Crystal record: Ni3Cd2Ga (P4/mmm)

This crystal was modelled from Ni3Zn2Ga (P4/mmm; itself made from NiZn by substitution) by replacing Zn by Cd.

Method
The geometry is from PBE (VASP, 450 eV cutoff) under symmetry constraints. Values from the machine-learned potential MACE-MPA-0 and PBEsol (GPAW) follow a separate relaxation.

Computing times, on virtual CPUs of a shared server
Method | k-points | One run
PBE (VASP) | 13×13×4 | not given
PBEsol (GPAW) | 13×13×4 | 2.2 min on 6 CPUs
r2SCAN (GPAW) | 13×13×4 | 3.1 min on 8 CPUs
MACE-MPA-0 | n/a | under 1 s on 1 CPU
One run is the wall time to compute the 6-atom cell from scratch, at fixed geometry with those k-points, plus any analysis of its bands, orbitals and charges, which differs between methods.

The density of states is a broadened average over interpolated bands, and can be 20% or more from the value at the Fermi level itself. The properties listed below are for a state with no moment on Ni.

Structure
The crystal is tetragonal (P4/mmm). Its primitive cell in extended XYZ format, in Å:
6
Lattice="2.9523 0 0 0 2.9523 0 0 0 9.8916" pbc="T T T"
Ni 0 0 0
Ni 0 0 3.599
Ni 0 0 6.293
Cd 1.476 1.476 1.75
Cd 1.476 1.476 8.141
Ga 1.476 1.476 4.946

Stability
At 0 K, PBE finds no imaginary vibration at the zone centre.

Properties
Property | PBE | MACE-MPA-0 | PBEsol
Formation energy (eV/atom) | −0.120 | −0.119 | −0.161
Volume per atom (Å³) | 14.37 | 14.37 | 13.56
Bulk modulus (GPa) | 121 | 114 | n/a
Density of states at E_F (states/eV per atom) | 0.53 | n/a | 0.50
Shear modulus (GPa) | 42 | 40 | n/a
Debye temperature from elasticity (K) | 297 | 289 | n/a
Highest phonon at Γ (cm⁻¹) | 210 | 188 | n/a

It has no band gap in PBE, and the states at the Fermi level are mainly Ni d.